Relaxed structures: AlN

Biaxial strain was applied to AlN in the (10-10) plane. Positive strain is tensile. The atoms and the rest of the lattice relaxed, so that the only stress is the imposed one.

AlN (P63mc), -0.8% biaxial strain in the (10-10) plane, relaxed in PBE (Quantum ESPRESSO):
{"group": "Cmc2_1", "cell": {"a": 3.107, "b": 5.451, "c": 4.984}, "sites": [["Al", "4a", 0, 0.3337, 0.0038], ["N", "4a", 0, 0.3346, 0.6212]]}

AlN (P63mc), -1.6% biaxial strain in the (10-10) plane, relaxed in PBE (Quantum ESPRESSO):
{"group": "Cmc2_1", "cell": {"a": 3.082, "b": 5.479, "c": 4.944}, "sites": [["Al", "4a", 0, 0.3341, 0.0045], ["N", "4a", 0, 0.3358, 0.6205]]}

AlN (P63mc), -2.4% biaxial strain in the (10-10) plane, relaxed in PBE (Quantum ESPRESSO):
{"group": "Cmc2_1", "cell": {"a": 3.057, "b": 5.508, "c": 4.904}, "sites": [["Al", "4a", 0, 0.3346, 0.0053], ["N", "4a", 0, 0.337, 0.6197]]}

AlN (P63mc), -2.4% biaxial strain in the (10-10) plane, other dimensions held, relaxed in PBE (Quantum ESPRESSO):
{"group": "Cmc2_1", "cell": {"a": 3.057, "b": 5.425, "c": 4.904}, "sites": [["Al", "4a", 0, 0.3341, 0.0046], ["N", "4a", 0, 0.3357, 0.6204]]}
